Relaxed structures: Ca2AuN

In Ca2AuN, every N atom was replaced by C or P. Each began in the structure of Ca2AuN, and the atoms and the lattice relaxed within its symmetry.

Ca2AuN (Cmcm), relaxed in PBEsol (VASP):
{"group": "Cmcm", "cell": {"a": 3.498, "b": 17.989, "c": 4.875}, "sites": [["Au", "4c", 0, 0.0399, 0.25], ["Ca", "4c", 0, 0.2155, 0.25], ["Ca", "4c", 0, 0.3963, 0.25], ["N", "4c", 0, 0.1931, 0.75]]}

Ca2AuC (Cmcm), relaxed in PBEsol (VASP):
{"group": "Cmcm", "cell": {"a": 3.469, "b": 18.86, "c": 4.97}, "sites": [["Au", "4c", 0, 0.0408, 0.25], ["C", "4c", 0, 0.1886, 0.75], ["Ca", "4c", 0, 0.2102, 0.25], ["Ca", "4c", 0, 0.407, 0.25]]}

Ca2AuP (Cmcm), unstable to distortion according to a learned potential, relaxed in PBEsol (VASP):
{"group": "Cmcm", "cell": {"a": 4.029, "b": 18.892, "c": 5.371}, "sites": [["Au", "4c", 0, 0.0376, 0.25], ["Ca", "4c", 0, 0.2118, 0.25], ["Ca", "4c", 0, 0.4186, 0.25], ["P", "4c", 0, 0.1822, 0.75]]}
